Relaxed structures: Zr3GeN

In Zr3GeN, every N atom was replaced by P or As. Each began in the structure of Zr3GeN, and the atoms and the lattice relaxed within its symmetry.

Zr3GeN (Cmcm), relaxed in PBEsol (our DFT code):
{"group": "Cmcm", "cell": {"a": 3.454, "b": 11.077, "c": 8.605}, "sites": [["Ge", "4c", 0, 0.2519, 0.25], ["N", "4a", 0, 0, 0], ["Zr", "4c", 0, 0.0567, 0.75], ["Zr", "8f", 0, 0.371, 0.5507]]}

Zr3GeN (Cmcm), relaxed in vdW-DF2 (VASP):
{"group": "Cmcm", "cell": {"a": 3.564, "b": 11.472, "c": 8.81}, "sites": [["Ge", "4c", 0, 0.2546, 0.25], ["N", "4a", 0, 0, 0], ["Zr", "4c", 0, 0.0567, 0.75], ["Zr", "8f", 0, 0.3704, 0.5537]]}

Zr3GeN (Cmcm), relaxed in r2SCAN+D3(BJ) (our DFT code):
{"group": "Cmcm", "cell": {"a": 3.479, "b": 11.125, "c": 8.612}, "sites": [["Ge", "4c", 0, 0.2526, 0.25], ["N", "4a", 0, 0, 0], ["Zr", "4c", 0, 0.0578, 0.75], ["Zr", "8f", 0, 0.3701, 0.5518]]}

Zr3GeN (Cmcm), relaxed in HSE06 (our DFT code):
{"group": "Cmcm", "cell": {"a": 3.479, "b": 11.137, "c": 8.616}, "sites": [["Ge", "4c", 0, 0.2526, 0.25], ["N", "4a", 0, 0, 0], ["Zr", "4c", 0, 0.0575, 0.75], ["Zr", "8f", 0, 0.3708, 0.5513]]}

Zr3GeN (Cmcm), relaxed in LDA (CP2K):
{"group": "Cmcm", "cell": {"a": 3.432, "b": 10.986, "c": 8.539}, "sites": [["Ge", "4c", 0, 0.2522, 0.25], ["N", "4a", 0, 0, 0], ["Zr", "4c", 0, 0.057, 0.75], ["Zr", "8f", 0, 0.371, 0.551]]}

Zr3GeP (Cmcm), relaxed in LDA (CP2K):
{"group": "Cmcm", "cell": {"a": 3.713, "b": 10.933, "c": 9.339}, "sites": [["Ge", "4c", 0, 0.2532, 0.25], ["P", "4a", 0, 0, 0], ["Zr", "4c", 0, 0.0658, 0.75], ["Zr", "8f", 0, 0.3553, 0.5645]]}

Zr3GeAs (Cmcm), relaxed in PBEsol (our DFT code):
{"group": "Cmcm", "cell": {"a": 3.72, "b": 11.964, "c": 9.221}, "sites": [["As", "4a", 0, 0, 0], ["Ge", "4c", 0, 0.2524, 0.25], ["Zr", "4c", 0, 0.085, 0.75], ["Zr", "8f", 0, 0.3508, 0.5591]]}

Zr3GeAs (Cmcm), relaxed in vdW-DF2 (VASP):
{"group": "Cmcm", "cell": {"a": 3.883, "b": 12.954, "c": 9.122}, "sites": [["As", "4a", 0, 0, 0], ["Ge", "4c", 0, 0.2432, 0.25], ["Zr", "4c", 0, 0.1038, 0.75], ["Zr", "8f", 0, 0.3481, 0.5465]]}

Zr3GeAs (Cmcm), relaxed in r2SCAN+D3(BJ) (our DFT code):
{"group": "Cmcm", "cell": {"a": 3.744, "b": 12.234, "c": 9.115}, "sites": [["As", "4a", 0, 0, 0], ["Ge", "4c", 0, 0.25, 0.25], ["Zr", "4c", 0, 0.0908, 0.75], ["Zr", "8f", 0, 0.3504, 0.5549]]}

Zr3GeAs (Cmcm), relaxed in HSE06 (our DFT code):
{"group": "Cmcm", "cell": {"a": 3.755, "b": 12.305, "c": 9.079}, "sites": [["As", "4a", 0, 0, 0], ["Ge", "4c", 0, 0.248, 0.25], ["Zr", "4c", 0, 0.0929, 0.75], ["Zr", "8f", 0, 0.3506, 0.5522]]}

Zr3GeAs (Cmcm), relaxed in LDA (CP2K):
{"group": "Cmcm", "cell": {"a": 3.69, "b": 11.851, "c": 9.172}, "sites": [["As", "4a", 0, 0, 0], ["Ge", "4c", 0, 0.2534, 0.25], ["Zr", "4c", 0, 0.0843, 0.75], ["Zr", "8f", 0, 0.3507, 0.5599]]}
